Relaxed structures: W3MoFe8

Biaxial strain was applied to W3MoFe8 in the (10-10) plane. Positive strain is tensile. The atoms and the rest of the lattice relaxed, so that the only stress is the imposed one.

W3MoFe8 (P3m1), -2% biaxial strain in the (10-10) plane, spin-polarized, relaxed in PBE (VASP) (doubtful):
{"group": "Cm", "cell": {"a": 8.201, "b": 4.572, "c": 7.623, "beta": 90.02}, "sites": [["Fe", "2a", 0.1693, 0, 0.7501], ["Fe", "2a", 0.3305, 0.5, 0.2501], ["Fe", "2a", 0.4999, 0.5, 0.4999], ["Fe", "2a", 0.4999, 0.5, 0.0002], ["Fe", "4b", 0.0866, 0.2565, 0.2498], ["Fe", "4b", 0.4136, 0.2437, 0.7503], ["Mo", "2a", 0.3338, 0, 0.4324], ["W", "2a", 0.1662, 0.5, 0.5666], ["W", "2a", 0.1663, 0.5, 0.9317], ["W", "2a", 0.3338, 0, 0.0685]]}

W3MoFe8 (P3m1), -1% biaxial strain in the (10-10) plane, spin-polarized, relaxed in PBE (VASP) (doubtful):
{"group": "Cm", "cell": {"a": 8.135, "b": 4.618, "c": 7.701, "beta": 90.0}, "sites": [["Fe", "2a", 0.1698, 0, 0.2499], ["Fe", "2a", 0.33, 0.5, 0.7499], ["Fe", "2a", 0.5, 0.5, 0.9997], ["Fe", "2a", 0.5, 0.5, 0.5001], ["Fe", "4b", 0.086, 0.2563, 0.75], ["Fe", "4b", 0.4141, 0.244, 0.2498], ["Mo", "2a", 0.3335, 0, 0.569], ["W", "2a", 0.1664, 0.5, 0.432], ["W", "2a", 0.1665, 0.5, 0.0687], ["W", "2a", 0.3335, 0, 0.9312]]}

W3MoFe8 (P3m1), +1% biaxial strain in the (10-10) plane, spin-polarized, relaxed in PBE (VASP) (doubtful):
{"group": "Cm", "cell": {"a": 8.027, "b": 4.712, "c": 7.857, "beta": 90.0}, "sites": [["Fe", "2a", 0.1713, 0, 0.7501], ["Fe", "2a", 0.3289, 0.5, 0.2498], ["Fe", "2a", 0.5, 0.5, 0.5001], ["Fe", "2a", 0.5, 0.5, 0.9997], ["Fe", "4b", 0.0845, 0.2553, 0.2498], ["Fe", "4b", 0.4154, 0.2443, 0.75], ["Mo", "2a", 0.1669, 0.5, 0.57], ["W", "2a", 0.1669, 0.5, 0.9304], ["W", "2a", 0.3331, 0, 0.4307], ["W", "2a", 0.3331, 0, 0.0698]]}

W3MoFe8 (P3m1), +2% biaxial strain in the (10-10) plane, spin-polarized, relaxed in PBE (VASP) (doubtful):
{"group": "Cm", "cell": {"a": 7.977, "b": 4.758, "c": 7.935, "beta": 90.01}, "sites": [["Fe", "2a", 0, 0, 0.0003], ["Fe", "2a", 0.0001, 0, 0.4999], ["Fe", "2a", 0.1717, 0, 0.7503], ["Fe", "2a", 0.328, 0.5, 0.2499], ["Fe", "4b", 0.0839, 0.2553, 0.25], ["Fe", "4b", 0.4162, 0.2451, 0.7502], ["Mo", "2a", 0.333, 0, 0.4297], ["W", "2a", 0.1671, 0.5, 0.9298], ["W", "2a", 0.1671, 0.5, 0.5698], ["W", "2a", 0.3329, 0, 0.07]]}

W3MoFe8 (P3m1), +2% biaxial strain in the (10-10) plane, other dimensions held, spin-polarized, relaxed in PBE (VASP) (doubtful):
{"group": "Cm", "cell": {"a": 8.08, "b": 4.758, "c": 7.935, "beta": 90.0}, "sites": [["Fe", "2a", 0, 0, 0.0003], ["Fe", "2a", 0.0001, 0, 0.5], ["Fe", "2a", 0.1712, 0, 0.7503], ["Fe", "2a", 0.3285, 0.5, 0.2499], ["Fe", "4b", 0.0844, 0.2557, 0.2499], ["Fe", "4b", 0.4157, 0.2447, 0.7503], ["Mo", "2a", 0.333, 0, 0.4294], ["W", "2a", 0.167, 0.5, 0.9296], ["W", "2a", 0.167, 0.5, 0.5702], ["W", "2a", 0.333, 0, 0.0701]]}
